Orthorhombic W2Co3Al from first principles

W2Co3Al was built from Ti2Co3Al (Cmmm) by replacing Ti by W.

Our DFT code relaxed the cell in r2SCAN, with our DFT code's soft PAW datasets, plane waves to 500 eV, Gaussian smearing of 0.1 eV. That geometry also served for OFR2 (VASP). A copy was also relaxed with PBEsol (our DFT code) and the machine-learned potential PET-OMat-S.

Computing times, on virtual CPUs of a shared Intel Xeon server
Method | k-points | One run
r2SCAN (our DFT code) | 10×10×13 | 3.1 min on 1 CPU
PBEsol (our DFT code) | 10×10×13 | 1.9 min on 1 CPU
OFR2 (VASP) | 10×10×13 | not given
rSCAN (VASP) | 10×10×13 | not given
PET-OMat-S | n/a | 2.2 s on 1 CPU
PBEsol+DMFT (w2dynamics) | 12×8×8 | not given
One run is the wall time to compute the 6-atom cell from scratch, at fixed geometry with those k-points, plus any analysis of its bands, orbitals and charges, which differs between methods. DMFT's k-points and times are for primitive cells, which can have fewer atoms, and one run covers its bands and all the iterations of its loop.

The properties listed below are for a state with no moment on Co. OFR2 is an orbital-free form of r2SCAN, made for metals, which takes the density's Laplacian in place of the kinetic energy density. The density of states is a broadened average over interpolated bands, and can be 20% or more from the value at the Fermi level itself. A review of the runs doubts the formation energy, density of states and volume per atom from r2SCAN (our DFT code), as a missing or small moment may come from starting with too little spin, or none.

data_W2Co3Al
_symmetry_space_group_name_H-M 'Cmmm'
_symmetry_Int_Tables_number 65
_cell_length_a 4.219
_cell_length_b 12.994
_cell_length_c 2.706
_cell_angle_alpha 90
_cell_angle_beta 90
_cell_angle_gamma 90
loop_
_atom_site_label
_atom_site_fract_x
_atom_site_fract_y
_atom_site_fract_z
Al1 0 0 0
W1 0 0.3209 0
Co1 0 0.5 0.5
Co2 0 0.1461 0.5

Property | r2SCAN | PBEsol | PET-OMat-S | OFR2
Formation energy (eV/atom) | 0.038 | −0.119 | −0.108 | n/a
Volume per atom (Å³) | 12.36 | 12.27 | 12.70 | n/a
Bulk modulus (GPa) | n/a | 267 | 235 | n/a
Density of states at E_F (states/eV per atom) | 0.62 | 0.72 | n/a | 0.69
Shear modulus (GPa) | n/a | 119 | 90 | n/a
Debye temperature from elasticity (K) | n/a | 438 | 385 | n/a

It has no band gap in r2SCAN, and the states at the Fermi level are mainly Co d and W d. The force field EAM disagrees on the shear modulus, giving 46 GPa. The hybrid HSE06 in our DFT code has no result, as its electronic state failed the program's own checks. The hybrid HISS in our DFT code has no result, as its electronic state failed the program's own checks. Dynamical mean-field theory (PBEsol+DMFT in w2dynamics; U = 7.3 eV and J = 0.88 eV on Co d) describes the paramagnet at 600 K. Such results depend on U and J. The paramagnet is a Fermi liquid. It has a mass enhancement of 1.3 and no large unscreened d moment.

At 0 K, r2SCAN finds no imaginary vibration at the zone centre. In r2SCAN it is unstable against its elements.